Relaxed structures: C12H12S4

Hydrostatic pressure was applied to C12H12S4. The atoms and the lattice relaxed at each pressure.

C12H12S4 (P21/c), relaxed in r2SCAN+D3(BJ) (our DFT code):
{"group": "P2_1/c", "cell": {"a": 6.277, "b": 14.009, "c": 12.793, "beta": 94.25}, "sites": [["C", "4e", 0.0155, 0.1233, 0.299], ["C", "4e", 0.0277, 0.125, 0.4855], ["C", "4e", 0.1302, 0.6252, 0.1077], ["C", "4e", 0.2306, 0.1227, 0.4602], ["C", "4e", 0.252, 0.1204, 0.3449], ["C", "4e", 0.2533, 0.1259, 0.6616], ["C", "4e", 0.2939, 0.628, 0.4666], ["C", "4e", 0.3204, 0.1262, 0.7646], ["C", "4e", 0.3246, 0.1239, 0.0815], ["C", "4e", 0.345, 0.1247, 0.9661], ["C", "4e", 0.4387, 0.6256, 0.3731], ["C", "4e", 0.4522, 0.6262, 0.5596], ["H", "4e", 0.0134, 0.6864, 0.2497], ["H", "4e", 0.0201, 0.5611, 0.2503], ["H", "4e", 0.1855, 0.5667, 0.4655], ["H", "4e", 0.1945, 0.6922, 0.4652], ["H", "4e", 0.2321, 0.6887, 0.1098], ["H", "4e", 0.235, 0.1858, 0.1063], ["H", "4e", 0.2361, 0.5632, 0.1078], ["H", "4e", 0.24, 0.0605, 0.1064], ["H", "4e", 0.334, 0.0558, 0.3216], ["H", "4e", 0.344, 0.1813, 0.3194], ["H", "4e", 0.4038, 0.5627, 0.3248], ["H", "4e", 0.4082, 0.688, 0.3234], ["S", "4e", 0.0194, 0.6274, 0.8823], ["S", "4e", 0.1431, 0.1246, 0.8656], ["S", "4e", 0.4062, 0.6281, 0.692], ["S", "4e", 0.4315, 0.1225, 0.5613]]}

C12H12S4 (P21/c), relaxed in rVV10 (our DFT code):
{"group": "P2_1/c", "cell": {"a": 6.266, "b": 13.986, "c": 12.887, "beta": 94.09}, "sites": [["C", "4e", 0.0128, 0.124, 0.2978], ["C", "4e", 0.0237, 0.1259, 0.4842], ["C", "4e", 0.1347, 0.6269, 0.109], ["C", "4e", 0.2283, 0.1225, 0.459], ["C", "4e", 0.2498, 0.1253, 0.6608], ["C", "4e", 0.2509, 0.1205, 0.3439], ["C", "4e", 0.2949, 0.6287, 0.4678], ["C", "4e", 0.3171, 0.1253, 0.7635], ["C", "4e", 0.3202, 0.1249, 0.0805], ["C", "4e", 0.3414, 0.1251, 0.9652], ["C", "4e", 0.4412, 0.627, 0.3742], ["C", "4e", 0.4543, 0.6266, 0.5606], ["H", "4e", 0.0149, 0.6875, 0.2513], ["H", "4e", 0.0238, 0.5611, 0.251], ["H", "4e", 0.1858, 0.5668, 0.4662], ["H", "4e", 0.1943, 0.6933, 0.4667], ["H", "4e", 0.2293, 0.1872, 0.1051], ["H", "4e", 0.2353, 0.0609, 0.106], ["H", "4e", 0.2354, 0.6915, 0.1114], ["H", "4e", 0.2436, 0.565, 0.1092], ["H", "4e", 0.333, 0.0552, 0.3202], ["H", "4e", 0.3446, 0.1818, 0.3186], ["H", "4e", 0.4058, 0.5641, 0.3253], ["H", "4e", 0.4109, 0.6904, 0.3252], ["S", "4e", 0.0259, 0.6284, 0.8834], ["S", "4e", 0.1372, 0.1232, 0.8648], ["S", "4e", 0.4062, 0.6272, 0.6932], ["S", "4e", 0.4307, 0.1201, 0.5602]]}

C12H12S4 (P21/c), relaxed in LDA (SIESTA):
{"group": "P2_1/c", "cell": {"a": 6.046, "b": 13.326, "c": 12.724, "beta": 93.09}, "sites": [["C", "4e", 0.0142, 0.1238, 0.2968], ["C", "4e", 0.0216, 0.1255, 0.4846], ["C", "4e", 0.1395, 0.6256, 0.1091], ["C", "4e", 0.2369, 0.1231, 0.4575], ["C", "4e", 0.2535, 0.1263, 0.6595], ["C", "4e", 0.259, 0.1209, 0.3409], ["C", "4e", 0.2835, 0.6279, 0.4671], ["C", "4e", 0.3186, 0.1234, 0.0834], ["C", "4e", 0.3216, 0.1259, 0.7647], ["C", "4e", 0.34, 0.1245, 0.9668], ["C", "4e", 0.4366, 0.6254, 0.3729], ["C", "4e", 0.4449, 0.6262, 0.5607], ["H", "4e", 0.0163, 0.6922, 0.254], ["H", "4e", 0.0232, 0.5565, 0.2547], ["H", "4e", 0.1675, 0.5611, 0.466], ["H", "4e", 0.1761, 0.6976, 0.4656], ["H", "4e", 0.2211, 0.1903, 0.1102], ["H", "4e", 0.2278, 0.0543, 0.1099], ["H", "4e", 0.2494, 0.6945, 0.1113], ["H", "4e", 0.2531, 0.558, 0.1087], ["H", "4e", 0.3471, 0.0505, 0.3158], ["H", "4e", 0.3586, 0.1868, 0.3134], ["H", "4e", 0.3995, 0.5573, 0.3226], ["H", "4e", 0.4046, 0.6929, 0.321], ["S", "4e", 0.0297, 0.6281, 0.8818], ["S", "4e", 0.1325, 0.1233, 0.8661], ["S", "4e", 0.3944, 0.6283, 0.6944], ["S", "4e", 0.4432, 0.1217, 0.5587]]}

C12H12S4 (P21/c), at 2 GPa, relaxed in r2SCAN+D3(BJ) (our DFT code):
{"group": "P2_1/c", "cell": {"a": 6.038, "b": 13.337, "c": 12.626, "beta": 93.39}, "sites": [["C", "4e", 0.015, 0.1241, 0.2944], ["C", "4e", 0.0246, 0.1252, 0.4828], ["C", "4e", 0.1374, 0.6267, 0.1109], ["C", "4e", 0.2357, 0.122, 0.4564], ["C", "4e", 0.2557, 0.1251, 0.6597], ["C", "4e", 0.2594, 0.1202, 0.3399], ["C", "4e", 0.2807, 0.6279, 0.4665], ["C", "4e", 0.3228, 0.1245, 0.0836], ["C", "4e", 0.3233, 0.1254, 0.7637], ["C", "4e", 0.3455, 0.1253, 0.9669], ["C", "4e", 0.4324, 0.6275, 0.3715], ["C", "4e", 0.4435, 0.6263, 0.56], ["H", "4e", 0.0134, 0.6903, 0.2549], ["H", "4e", 0.0221, 0.5589, 0.2553], ["H", "4e", 0.1703, 0.5629, 0.4651], ["H", "4e", 0.1753, 0.6945, 0.466], ["H", "4e", 0.2276, 0.1888, 0.109], ["H", "4e", 0.2362, 0.0575, 0.1091], ["H", "4e", 0.2408, 0.694, 0.1125], ["H", "4e", 0.2497, 0.5625, 0.111], ["H", "4e", 0.3433, 0.0521, 0.3156], ["H", "4e", 0.3569, 0.1837, 0.314], ["H", "4e", 0.3961, 0.5631, 0.3207], ["H", "4e", 0.4018, 0.6943, 0.3234], ["S", "4e", 0.026, 0.6271, 0.8834], ["S", "4e", 0.1378, 0.1245, 0.8662], ["S", "4e", 0.3941, 0.6271, 0.6939], ["S", "4e", 0.442, 0.12, 0.5578]]}

C12H12S4 (P21/c), at 2 GPa, relaxed in rVV10 (VASP):
{"group": "P2_1/c", "cell": {"a": 6.037, "b": 13.346, "c": 12.705, "beta": 93.28}, "sites": [["C", "4e", 0.0134, 0.1244, 0.2938], ["C", "4e", 0.0215, 0.1258, 0.4824], ["C", "4e", 0.1408, 0.6275, 0.1116], ["C", "4e", 0.2341, 0.1218, 0.4561], ["C", "4e", 0.2533, 0.1249, 0.6596], ["C", "4e", 0.2591, 0.12, 0.3396], ["C", "4e", 0.2809, 0.6284, 0.4666], ["C", "4e", 0.3199, 0.1247, 0.0836], ["C", "4e", 0.3212, 0.1251, 0.7635], ["C", "4e", 0.3433, 0.1256, 0.967], ["C", "4e", 0.4338, 0.6284, 0.3714], ["C", "4e", 0.4444, 0.6269, 0.56], ["H", "4e", 0.0141, 0.6911, 0.2556], ["H", "4e", 0.0243, 0.5589, 0.2561], ["H", "4e", 0.1701, 0.5628, 0.4649], ["H", "4e", 0.1741, 0.6951, 0.4659], ["H", "4e", 0.2229, 0.1889, 0.1093], ["H", "4e", 0.2337, 0.057, 0.1092], ["H", "4e", 0.2447, 0.6952, 0.1136], ["H", "4e", 0.2543, 0.563, 0.1118], ["H", "4e", 0.343, 0.0512, 0.3153], ["H", "4e", 0.3582, 0.1835, 0.3136], ["H", "4e", 0.3968, 0.564, 0.32], ["H", "4e", 0.4038, 0.6959, 0.3238], ["S", "4e", 0.0307, 0.6279, 0.8838], ["S", "4e", 0.1339, 0.1235, 0.8664], ["S", "4e", 0.3938, 0.6272, 0.694], ["S", "4e", 0.4416, 0.1188, 0.5575]]}

C12H12S4 (P21/c), at 2 GPa, relaxed in HSE06+D3(BJ) (our DFT code):
{"group": "P2_1/c", "cell": {"a": 6.03, "b": 13.322, "c": 12.622, "beta": 93.46}, "sites": [["C", "4e", 0.0156, 0.1238, 0.2957], ["C", "4e", 0.025, 0.1255, 0.4835], ["C", "4e", 0.1366, 0.6266, 0.1103], ["C", "4e", 0.2355, 0.1218, 0.4574], ["C", "4e", 0.2547, 0.1252, 0.6601], ["C", "4e", 0.259, 0.1198, 0.3411], ["C", "4e", 0.2833, 0.6286, 0.4667], ["C", "4e", 0.3215, 0.1247, 0.0828], ["C", "4e", 0.3221, 0.1253, 0.7637], ["C", "4e", 0.3441, 0.1255, 0.9664], ["C", "4e", 0.4347, 0.6276, 0.3724], ["C", "4e", 0.4455, 0.6269, 0.5602], ["H", "4e", 0.0124, 0.6899, 0.2538], ["H", "4e", 0.0216, 0.5585, 0.254], ["H", "4e", 0.1729, 0.5635, 0.4653], ["H", "4e", 0.1781, 0.6952, 0.4658], ["H", "4e", 0.2264, 0.189, 0.108], ["H", "4e", 0.2347, 0.0577, 0.1082], ["H", "4e", 0.2402, 0.6938, 0.1124], ["H", "4e", 0.2486, 0.5623, 0.1103], ["H", "4e", 0.343, 0.0516, 0.3172], ["H", "4e", 0.3566, 0.1833, 0.3155], ["H", "4e", 0.3986, 0.5629, 0.3219], ["H", "4e", 0.4041, 0.6941, 0.3237], ["S", "4e", 0.0265, 0.6281, 0.8832], ["S", "4e", 0.1368, 0.1238, 0.8657], ["S", "4e", 0.3958, 0.6275, 0.6938], ["S", "4e", 0.441, 0.1198, 0.559]]}

C12H12S4 (P21/c), at 2 GPa, relaxed in LDA (SIESTA):
{"group": "P2_1/c", "cell": {"a": 5.876, "b": 12.853, "c": 12.606, "beta": 92.53}, "sites": [["C", "4e", 0.0139, 0.1242, 0.2933], ["C", "4e", 0.0191, 0.1254, 0.4824], ["C", "4e", 0.145, 0.6264, 0.1117], ["C", "4e", 0.2406, 0.1229, 0.4546], ["C", "4e", 0.2553, 0.1259, 0.6578], ["C", "4e", 0.2646, 0.1208, 0.3372], ["C", "4e", 0.2737, 0.6274, 0.4675], ["C", "4e", 0.3173, 0.1236, 0.0843], ["C", "4e", 0.3235, 0.1253, 0.7637], ["C", "4e", 0.3403, 0.1247, 0.9669], ["C", "4e", 0.4318, 0.6267, 0.3724], ["C", "4e", 0.4383, 0.626, 0.5614], ["H", "4e", 0.0169, 0.695, 0.2579], ["H", "4e", 0.0242, 0.5545, 0.2586], ["H", "4e", 0.1565, 0.5574, 0.4661], ["H", "4e", 0.1615, 0.699, 0.4667], ["H", "4e", 0.2151, 0.1922, 0.1117], ["H", "4e", 0.2252, 0.0515, 0.1111], ["H", "4e", 0.2558, 0.6984, 0.1134], ["H", "4e", 0.2635, 0.5571, 0.1115], ["H", "4e", 0.3545, 0.0477, 0.3116], ["H", "4e", 0.3683, 0.1886, 0.3093], ["H", "4e", 0.3934, 0.5577, 0.3198], ["H", "4e", 0.3998, 0.6979, 0.322], ["S", "4e", 0.0346, 0.6273, 0.883], ["S", "4e", 0.1283, 0.1233, 0.8661], ["S", "4e", 0.3855, 0.6274, 0.6962], ["S", "4e", 0.4513, 0.1214, 0.5561]]}

C12H12S4 (P21/c), at 4 GPa, relaxed in r2SCAN+D3(BJ) (our DFT code):
{"group": "P2_1/c", "cell": {"a": 5.901, "b": 12.957, "c": 12.526, "beta": 92.88}, "sites": [["C", "4e", 0.0152, 0.1236, 0.2925], ["C", "4e", 0.0234, 0.1247, 0.482], ["C", "4e", 0.1411, 0.6261, 0.1119], ["C", "4e", 0.2395, 0.1216, 0.4548], ["C", "4e", 0.2582, 0.1256, 0.659], ["C", "4e", 0.2643, 0.1196, 0.3375], ["C", "4e", 0.2727, 0.6275, 0.4662], ["C", "4e", 0.322, 0.1238, 0.085], ["C", "4e", 0.3257, 0.1259, 0.7635], ["C", "4e", 0.3462, 0.1251, 0.9677], ["C", "4e", 0.4285, 0.6268, 0.3704], ["C", "4e", 0.4378, 0.6263, 0.5599], ["H", "4e", 0.0138, 0.6918, 0.2569], ["H", "4e", 0.0222, 0.5567, 0.2576], ["H", "4e", 0.1593, 0.5608, 0.4651], ["H", "4e", 0.1654, 0.6961, 0.4657], ["H", "4e", 0.2242, 0.1897, 0.111], ["H", "4e", 0.2332, 0.0548, 0.1107], ["H", "4e", 0.2467, 0.6953, 0.1133], ["H", "4e", 0.2558, 0.5601, 0.1117], ["H", "4e", 0.3498, 0.0493, 0.3131], ["H", "4e", 0.3644, 0.1845, 0.311], ["H", "4e", 0.3917, 0.5605, 0.3194], ["H", "4e", 0.3976, 0.6954, 0.3218], ["S", "4e", 0.0288, 0.6271, 0.8834], ["S", "4e", 0.1351, 0.1251, 0.8669], ["S", "4e", 0.3865, 0.628, 0.6946], ["S", "4e", 0.4493, 0.1208, 0.5562]]}

C12H12S4 (P21/c), at 4 GPa, relaxed in rVV10 (our DFT code):
{"group": "P2_1/c", "cell": {"a": 5.93, "b": 13.04, "c": 12.621, "beta": 92.9}, "sites": [["C", "4e", 0.0132, 0.1238, 0.2921], ["C", "4e", 0.0208, 0.1254, 0.4814], ["C", "4e", 0.1438, 0.6267, 0.1125], ["C", "4e", 0.2369, 0.1216, 0.4545], ["C", "4e", 0.255, 0.1256, 0.659], ["C", "4e", 0.2625, 0.1192, 0.3375], ["C", "4e", 0.2744, 0.6278, 0.4662], ["C", "4e", 0.3197, 0.124, 0.0848], ["C", "4e", 0.3229, 0.1256, 0.7632], ["C", "4e", 0.3443, 0.1255, 0.9677], ["C", "4e", 0.4304, 0.628, 0.3705], ["C", "4e", 0.4397, 0.6269, 0.5597], ["H", "4e", 0.0149, 0.6923, 0.257], ["H", "4e", 0.0246, 0.5571, 0.2583], ["H", "4e", 0.1627, 0.5604, 0.465], ["H", "4e", 0.165, 0.6958, 0.4655], ["H", "4e", 0.2205, 0.1893, 0.1113], ["H", "4e", 0.2323, 0.0545, 0.1102], ["H", "4e", 0.2498, 0.6958, 0.1144], ["H", "4e", 0.2584, 0.5605, 0.1125], ["H", "4e", 0.3472, 0.0486, 0.3133], ["H", "4e", 0.3638, 0.1839, 0.3109], ["H", "4e", 0.393, 0.5624, 0.3186], ["H", "4e", 0.4001, 0.6973, 0.323], ["S", "4e", 0.0334, 0.6281, 0.8839], ["S", "4e", 0.1315, 0.1241, 0.8669], ["S", "4e", 0.3877, 0.628, 0.6947], ["S", "4e", 0.4474, 0.1194, 0.5562]]}

C12H12S4 (P21/c), at 4 GPa, relaxed in HSE06+D3(BJ) (our DFT code):
{"group": "P2_1/c", "cell": {"a": 5.883, "b": 12.919, "c": 12.515, "beta": 92.9}, "sites": [["C", "4e", 0.0158, 0.1234, 0.2935], ["C", "4e", 0.0235, 0.125, 0.4825], ["C", "4e", 0.1407, 0.626, 0.1115], ["C", "4e", 0.2394, 0.1217, 0.4556], ["C", "4e", 0.2574, 0.1255, 0.6594], ["C", "4e", 0.2643, 0.1194, 0.3385], ["C", "4e", 0.2745, 0.6282, 0.4663], ["C", "4e", 0.3209, 0.1241, 0.0845], ["C", "4e", 0.3247, 0.1257, 0.7635], ["C", "4e", 0.345, 0.1251, 0.9673], ["C", "4e", 0.4302, 0.627, 0.3711], ["C", "4e", 0.4394, 0.6267, 0.56], ["H", "4e", 0.0131, 0.6916, 0.2561], ["H", "4e", 0.0217, 0.5563, 0.2566], ["H", "4e", 0.161, 0.5613, 0.4653], ["H", "4e", 0.1672, 0.6969, 0.4655], ["H", "4e", 0.2229, 0.1901, 0.1104], ["H", "4e", 0.2318, 0.055, 0.11], ["H", "4e", 0.2466, 0.6953, 0.1131], ["H", "4e", 0.2553, 0.5598, 0.1112], ["H", "4e", 0.35, 0.049, 0.3142], ["H", "4e", 0.3647, 0.1845, 0.3121], ["H", "4e", 0.3934, 0.5603, 0.3204], ["H", "4e", 0.3992, 0.6954, 0.322], ["S", "4e", 0.0296, 0.6279, 0.8831], ["S", "4e", 0.1339, 0.1241, 0.8664], ["S", "4e", 0.3873, 0.6282, 0.6946], ["S", "4e", 0.4489, 0.1206, 0.5571]]}

C12H12S4 (P21/c), at 4 GPa, relaxed in LDA (SIESTA):
{"group": "P2_1/c", "cell": {"a": 5.768, "b": 12.554, "c": 12.52, "beta": 92.16}, "sites": [["C", "4e", 0.0144, 0.1234, 0.292], ["C", "4e", 0.0191, 0.1245, 0.4819], ["C", "4e", 0.1474, 0.6254, 0.1122], ["C", "4e", 0.2446, 0.1224, 0.4534], ["C", "4e", 0.2583, 0.1265, 0.6574], ["C", "4e", 0.2658, 0.627, 0.4671], ["C", "4e", 0.269, 0.1199, 0.3354], ["C", "4e", 0.318, 0.123, 0.0857], ["C", "4e", 0.3264, 0.1258, 0.7638], ["C", "4e", 0.3419, 0.1246, 0.9677], ["C", "4e", 0.4272, 0.6262, 0.3713], ["C", "4e", 0.4327, 0.6258, 0.5611], ["H", "4e", 0.0173, 0.696, 0.2593], ["H", "4e", 0.0241, 0.5524, 0.2604], ["H", "4e", 0.1466, 0.5554, 0.4658], ["H", "4e", 0.1516, 0.7001, 0.4663], ["H", "4e", 0.2137, 0.1928, 0.1137], ["H", "4e", 0.2238, 0.0492, 0.1125], ["H", "4e", 0.2602, 0.699, 0.1136], ["H", "4e", 0.2683, 0.5547, 0.112], ["H", "4e", 0.3599, 0.0448, 0.3098], ["H", "4e", 0.3753, 0.1888, 0.3067], ["H", "4e", 0.3883, 0.5558, 0.3182], ["H", "4e", 0.3943, 0.6991, 0.3208], ["S", "4e", 0.0361, 0.6271, 0.8828], ["S", "4e", 0.1272, 0.1247, 0.8669], ["S", "4e", 0.3782, 0.6283, 0.6965], ["S", "4e", 0.4582, 0.1228, 0.5548]]}

C12H12S4 (P21/c), at 6 GPa, relaxed in r2SCAN+D3(BJ) (our DFT code):
{"group": "P2_1/c", "cell": {"a": 5.804, "b": 12.689, "c": 12.46, "beta": 92.54}, "sites": [["C", "4e", 0.0159, 0.123, 0.2913], ["C", "4e", 0.0234, 0.1242, 0.4815], ["C", "4e", 0.1432, 0.6255, 0.1125], ["C", "4e", 0.2429, 0.1212, 0.4538], ["C", "4e", 0.2603, 0.126, 0.6586], ["C", "4e", 0.2665, 0.6274, 0.466], ["C", "4e", 0.2685, 0.1192, 0.336], ["C", "4e", 0.3217, 0.1239, 0.0859], ["C", "4e", 0.3276, 0.1262, 0.7635], ["C", "4e", 0.3474, 0.1253, 0.9682], ["C", "4e", 0.4254, 0.627, 0.3697], ["C", "4e", 0.4331, 0.6262, 0.5598], ["H", "4e", 0.0136, 0.6925, 0.2584], ["H", "4e", 0.0217, 0.5546, 0.259], ["H", "4e", 0.1521, 0.5591, 0.4651], ["H", "4e", 0.1567, 0.6971, 0.4655], ["H", "4e", 0.222, 0.1908, 0.1125], ["H", "4e", 0.2317, 0.0534, 0.1117], ["H", "4e", 0.2503, 0.6961, 0.1137], ["H", "4e", 0.2603, 0.5584, 0.1122], ["H", "4e", 0.3553, 0.0474, 0.3115], ["H", "4e", 0.3705, 0.1853, 0.309], ["H", "4e", 0.3881, 0.5597, 0.3181], ["H", "4e", 0.3941, 0.6973, 0.3215], ["S", "4e", 0.0306, 0.627, 0.8833], ["S", "4e", 0.1335, 0.126, 0.8675], ["S", "4e", 0.3808, 0.6284, 0.6952], ["S", "4e", 0.4552, 0.1215, 0.5553]]}

C12H12S4 (P21/c), at 6 GPa, relaxed in rVV10 (VASP):
{"group": "P2_1/c", "cell": {"a": 5.829, "b": 12.744, "c": 12.532, "beta": 92.5}, "sites": [["C", "4e", 0.0154, 0.1228, 0.2906], ["C", "4e", 0.0221, 0.1247, 0.4809], ["C", "4e", 0.1444, 0.6257, 0.1131], ["C", "4e", 0.2422, 0.1214, 0.4533], ["C", "4e", 0.2591, 0.1261, 0.6585], ["C", "4e", 0.2667, 0.6272, 0.466], ["C", "4e", 0.2683, 0.1185, 0.3356], ["C", "4e", 0.3209, 0.1237, 0.086], ["C", "4e", 0.3268, 0.1262, 0.7632], ["C", "4e", 0.3464, 0.1256, 0.9683], ["C", "4e", 0.4258, 0.6273, 0.3696], ["C", "4e", 0.4337, 0.6267, 0.5597], ["H", "4e", 0.0136, 0.6924, 0.2592], ["H", "4e", 0.0223, 0.5543, 0.2597], ["H", "4e", 0.1531, 0.5583, 0.465], ["H", "4e", 0.1555, 0.6967, 0.4653], ["H", "4e", 0.2204, 0.1905, 0.113], ["H", "4e", 0.2313, 0.0528, 0.1116], ["H", "4e", 0.2516, 0.6965, 0.1148], ["H", "4e", 0.2619, 0.5585, 0.113], ["H", "4e", 0.355, 0.0464, 0.3111], ["H", "4e", 0.3711, 0.1845, 0.3086], ["H", "4e", 0.3883, 0.5603, 0.3174], ["H", "4e", 0.3947, 0.6981, 0.3217], ["S", "4e", 0.0327, 0.6281, 0.8837], ["S", "4e", 0.1319, 0.1255, 0.8675], ["S", "4e", 0.3804, 0.6285, 0.6953], ["S", "4e", 0.4548, 0.1209, 0.555]]}

C12H12S4 (P21/c), at 6 GPa, relaxed in HSE06+D3(BJ) (our DFT code):
{"group": "P2_1/c", "cell": {"a": 5.778, "b": 12.628, "c": 12.436, "beta": 92.46}, "sites": [["C", "4e", 0.0161, 0.1231, 0.2923], ["C", "4e", 0.0226, 0.1244, 0.4821], ["C", "4e", 0.1434, 0.6258, 0.1119], ["C", "4e", 0.2423, 0.1214, 0.4546], ["C", "4e", 0.2593, 0.1258, 0.659], ["C", "4e", 0.2682, 0.1192, 0.3369], ["C", "4e", 0.2682, 0.628, 0.4662], ["C", "4e", 0.3204, 0.124, 0.0856], ["C", "4e", 0.3265, 0.1259, 0.7635], ["C", "4e", 0.3456, 0.1253, 0.9679], ["C", "4e", 0.4271, 0.6273, 0.3703], ["C", "4e", 0.4349, 0.6267, 0.56], ["H", "4e", 0.0136, 0.6928, 0.2575], ["H", "4e", 0.0216, 0.5546, 0.2582], ["H", "4e", 0.1535, 0.5595, 0.4653], ["H", "4e", 0.1584, 0.698, 0.4655], ["H", "4e", 0.2203, 0.1912, 0.112], ["H", "4e", 0.23, 0.0532, 0.1112], ["H", "4e", 0.2511, 0.6965, 0.1133], ["H", "4e", 0.2602, 0.5582, 0.1114], ["H", "4e", 0.3553, 0.0471, 0.3124], ["H", "4e", 0.3705, 0.1856, 0.31], ["H", "4e", 0.3898, 0.5596, 0.3189], ["H", "4e", 0.3956, 0.6975, 0.3214], ["S", "4e", 0.032, 0.6276, 0.8829], ["S", "4e", 0.1317, 0.1248, 0.8672], ["S", "4e", 0.3814, 0.6286, 0.6951], ["S", "4e", 0.4547, 0.1213, 0.556]]}

C12H12S4 (P21/c), at 6 GPa, relaxed in LDA (SIESTA):
{"group": "P2_1/c", "cell": {"a": 5.689, "b": 12.317, "c": 12.441, "beta": 91.84}, "sites": [["C", "4e", 0.0149, 0.1227, 0.2906], ["C", "4e", 0.0197, 0.1237, 0.4814], ["C", "4e", 0.1488, 0.6248, 0.1128], ["C", "4e", 0.2481, 0.1217, 0.4523], ["C", "4e", 0.2594, 0.6264, 0.4668], ["C", "4e", 0.2614, 0.1267, 0.657], ["C", "4e", 0.2726, 0.119, 0.3337], ["C", "4e", 0.3191, 0.1229, 0.087], ["C", "4e", 0.3291, 0.1261, 0.7638], ["C", "4e", 0.3437, 0.1248, 0.9685], ["C", "4e", 0.4231, 0.626, 0.3702], ["C", "4e", 0.4281, 0.6255, 0.5608], ["H", "4e", 0.0175, 0.6966, 0.2609], ["H", "4e", 0.0239, 0.5502, 0.262], ["H", "4e", 0.1389, 0.5534, 0.4656], ["H", "4e", 0.1434, 0.7008, 0.4661], ["H", "4e", 0.2135, 0.1939, 0.1155], ["H", "4e", 0.2235, 0.0478, 0.114], ["H", "4e", 0.2621, 0.7, 0.1138], ["H", "4e", 0.2721, 0.5531, 0.1126], ["H", "4e", 0.364, 0.0425, 0.3076], ["H", "4e", 0.3804, 0.189, 0.3045], ["H", "4e", 0.384, 0.5546, 0.3166], ["H", "4e", 0.3895, 0.7006, 0.3199], ["S", "4e", 0.0364, 0.6269, 0.8826], ["S", "4e", 0.1268, 0.1264, 0.8676], ["S", "4e", 0.3724, 0.6286, 0.697], ["S", "4e", 0.464, 0.1233, 0.5537]]}

C12H12S4 (P21/c), at 8 GPa, relaxed in r2SCAN+D3(BJ) (our DFT code):
{"group": "P2_1/c", "cell": {"a": 5.727, "b": 12.473, "c": 12.395, "beta": 92.25}, "sites": [["C", "4e", 0.0154, 0.1229, 0.2905], ["C", "4e", 0.0223, 0.1238, 0.4813], ["C", "4e", 0.1458, 0.6252, 0.1127], ["C", "4e", 0.2447, 0.1213, 0.4532], ["C", "4e", 0.2613, 0.1262, 0.6584], ["C", "4e", 0.2627, 0.6273, 0.4656], ["C", "4e", 0.2709, 0.1188, 0.335], ["C", "4e", 0.3205, 0.1233, 0.087], ["C", "4e", 0.3284, 0.1264, 0.7637], ["C", "4e", 0.3466, 0.1249, 0.9689], ["C", "4e", 0.4238, 0.6266, 0.3688], ["C", "4e", 0.431, 0.626, 0.5595], ["H", "4e", 0.0147, 0.6937, 0.2591], ["H", "4e", 0.0222, 0.5536, 0.2602], ["H", "4e", 0.1458, 0.5582, 0.4647], ["H", "4e", 0.1528, 0.6985, 0.4653], ["H", "4e", 0.2193, 0.1913, 0.1137], ["H", "4e", 0.229, 0.0518, 0.113], ["H", "4e", 0.2539, 0.697, 0.1136], ["H", "4e", 0.2642, 0.557, 0.1125], ["H", "4e", 0.3585, 0.0458, 0.3102], ["H", "4e", 0.3744, 0.1858, 0.3077], ["H", "4e", 0.3862, 0.5581, 0.3172], ["H", "4e", 0.3922, 0.6978, 0.32], ["S", "4e", 0.0324, 0.6267, 0.8831], ["S", "4e", 0.1312, 0.1261, 0.868], ["S", "4e", 0.3771, 0.6287, 0.6953], ["S", "4e", 0.4589, 0.1226, 0.5547]]}
